Relaxed structures: MgLaNiAl

Films of MgLaNiAl with (110) faces were cut to different thicknesses. Each has the bulk's composition, and bare surfaces. Indices refer to the conventional cell of the ordered crystal (Cmc21). The in-plane lattice was held at the bulk's, and all atoms relaxed.

MgLaNiAl (Cmc21), relaxed in PBEsol:
{"group": "Cmc2_1", "cell": {"a": 4.341, "b": 9.747, "c": 7.484}, "sites": [["Al", "4a", 0, 0.3389, 0.2027], ["La", "4a", 0, 0.055, 0.9992], ["Mg", "4a", 0, 0.3456, 0.8109], ["Ni", "4a", 0, 0.2139, 0.5092]]}

MgLaNiAl (Cmc21), relaxed in r2SCAN+rVV10:
{"group": "Cmc2_1", "cell": {"a": 4.395, "b": 9.799, "c": 7.486}, "sites": [["Al", "4a", 0, 0.3373, 0.2028], ["La", "4a", 0, 0.0528, 0.9989], ["Mg", "4a", 0, 0.3422, 0.8113], ["Ni", "4a", 0, 0.212, 0.509]]}

The (110) surface of MgLaNiAl (Cmc21), 4.0 Å film, relaxed in r2SCAN:
8
Lattice="7.5142 0 0 0 5.3899 0 0 0 15.7411" pbc="T T F"
Mg 5.007 1.173 6.343
Al 2.208 1.309 6.869
La 0.252 3.957 6.914
Ni 7.396 1.39 7.178
Ni 3.639 0.43 8.563
La 4.009 3.254 8.827
Al 5.965 0.512 8.872
Mg 1.25 0.648 9.399

The (110) surface of MgLaNiAl (Cmc21), 4.0 Å film, relaxed in PBEsol:
8
Lattice="7.4834 0 0 0 5.3352 0 0 0 15.7411" pbc="T T F"
Mg 5.011 1.11 6.316
Al 2.196 1.282 6.818
La 0.223 3.902 7.027
Ni 7.372 1.319 7.189
Ni 3.631 0.483 8.552
La 3.965 3.235 8.714
Al 5.937 0.52 8.923
Mg 1.27 0.692 9.425

The (110) surface of MgLaNiAl (Cmc21), 4.0 Å film, relaxed in r2SCAN+rVV10:
8
Lattice="7.4856 0 0 0 5.37 0 0 0 15.7411" pbc="T T F"
Mg 4.991 1.153 6.332
Al 2.198 1.303 6.857
La 0.253 3.946 6.933
Ni 7.364 1.389 7.188
Ni 3.622 0.425 8.554
La 3.995 3.238 8.808
Al 5.941 0.512 8.884
Mg 1.248 0.662 9.409

The (110) surface of MgLaNiAl (Cmc21), 7.9 Å film, relaxed in r2SCAN:
16
Lattice="7.5142 0 0 0 5.3899 0 0 0 19.707" pbc="T T F"
Mg 5.189 0.749 6.357
Al 2.217 0.666 6.736
Ni 7.49 1.412 7.295
La 3.675 3.304 7.582
La 0.012 4.032 7.789
Ni 3.717 0.188 8.748
Al 5.958 1.254 9.236
Mg 1.468 1.356 9.366
Mg 5.225 4.07 10.342
Al 2.201 4.172 10.471
Ni 7.474 5.238 10.959
La 3.769 1.394 11.918
La 7.432 2.122 12.125
Ni 3.733 4.014 12.412
Al 5.974 4.761 12.971
Mg 1.432 4.678 13.35

The (110) surface of MgLaNiAl (Cmc21), 7.9 Å film, relaxed in PBEsol:
16
Lattice="7.4834 0 0 0 5.3352 0 0 0 19.707" pbc="T T F"
Mg 5.174 0.705 6.376
Al 2.208 0.629 6.756
Ni 7.461 1.391 7.317
La 3.656 3.244 7.616
La 0.006 4.001 7.84
Ni 3.701 0.204 8.773
Al 5.935 1.256 9.255
Mg 1.464 1.366 9.38
Mg 5.205 4.005 10.327
Al 2.193 4.116 10.452
Ni 7.443 5.167 10.934
La 3.747 1.371 11.867
La 7.398 2.127 12.091
Ni 3.719 3.98 12.39
Al 5.95 4.742 12.951
Mg 1.432 4.666 13.331

The (110) surface of MgLaNiAl (Cmc21), 7.9 Å film, relaxed in r2SCAN+rVV10:
16
Lattice="7.4856 0 0 0 5.37 0 0 0 19.707" pbc="T T F"
Mg 5.172 0.748 6.338
Al 2.208 0.668 6.728
Ni 7.459 1.417 7.298
La 3.667 3.29 7.589
La 0.01 4.024 7.8
Ni 3.701 0.186 8.752
Al 5.932 1.253 9.238
Mg 1.463 1.355 9.364
Mg 5.206 4.051 10.343
Al 2.19 4.153 10.469
Ni 7.444 5.22 10.955
La 3.753 1.382 11.907
La 7.41 2.117 12.118
Ni 3.716 3.99 12.409
Al 5.951 4.738 12.979
Mg 1.429 4.659 13.369

The (110) surface of MgLaNiAl (Cmc21), 11.9 Å film, relaxed in r2SCAN:
24
Lattice="7.5142 0 0 0 5.3899 0 0 0 23.673" pbc="T T F"
Mg 5.169 0.748 6.266
Al 2.231 0.674 6.694
Ni 7.482 1.358 7.201
La 3.713 3.302 7.63
La 0.003 3.994 7.707
Ni 3.71 0.184 8.766
Al 5.991 1.224 9.16
Mg 1.393 1.304 9.294
Mg 5.238 4.094 10.428
Al 2.195 4.153 10.462
Ni 7.451 5.308 11.034
La 3.77 1.312 11.559
La 0.013 2.33 12.114
Ni 3.694 3.724 12.639
Mg 1.481 4.937 13.245
Al 5.953 4.879 13.211
Mg 5.15 2.338 14.379
Al 2.234 2.418 14.513
Ni 7.468 3.458 14.907
La 7.47 0.34 16.043
La 3.76 5.038 15.966
Ni 3.725 2.284 16.472
Al 5.988 2.968 16.979
Mg 1.412 2.894 17.407

The (110) surface of MgLaNiAl (Cmc21), 11.9 Å film, relaxed in PBEsol:
24
Lattice="7.4834 0 0 0 5.3352 0 0 0 23.673" pbc="T T F"
Mg 5.159 0.681 6.325
Al 2.219 0.618 6.752
Ni 7.454 1.332 7.262
La 3.694 3.224 7.682
La 7.479 3.953 7.805
Ni 3.696 0.181 8.812
Al 5.964 1.216 9.21
Mg 1.398 1.309 9.344
Mg 5.213 4.012 10.436
Al 2.189 4.086 10.468
Ni 7.414 5.23 11.035
La 3.754 1.273 11.565
La 0.012 2.332 12.108
Ni 3.672 3.71 12.637
Mg 1.471 4.929 13.237
Al 5.931 4.854 13.205
Mg 5.14 2.295 14.329
Al 2.222 2.389 14.463
Ni 7.437 3.424 14.861
La 3.738 4.988 15.868
La 7.436 0.381 15.991
Ni 3.712 2.273 16.411
Al 5.961 2.987 16.921
Mg 1.417 2.924 17.348

The (110) surface of MgLaNiAl (Cmc21), 11.9 Å film, relaxed in r2SCAN+rVV10:
24
Lattice="7.4856 0 0 0 5.37 0 0 0 23.673" pbc="T T F"
Mg 5.154 0.746 6.256
Al 2.221 0.675 6.694
Ni 7.451 1.366 7.213
La 3.705 3.287 7.637
La 0.002 3.987 7.726
Ni 3.694 0.182 8.772
Al 5.965 1.225 9.169
Mg 1.392 1.307 9.3
Mg 5.216 4.075 10.431
Al 2.186 4.135 10.461
Ni 7.421 5.289 11.034
La 3.755 1.304 11.564
La 0.012 2.324 12.109
Ni 3.678 3.709 12.639
Mg 1.473 4.923 13.242
Al 5.929 4.863 13.212
Mg 5.135 2.322 14.373
Al 2.222 2.403 14.504
Ni 7.437 3.446 14.901
La 3.745 5.011 15.947
La 7.447 0.341 16.036
Ni 3.709 2.262 16.46
Al 5.964 2.953 16.979
Mg 1.412 2.882 17.417
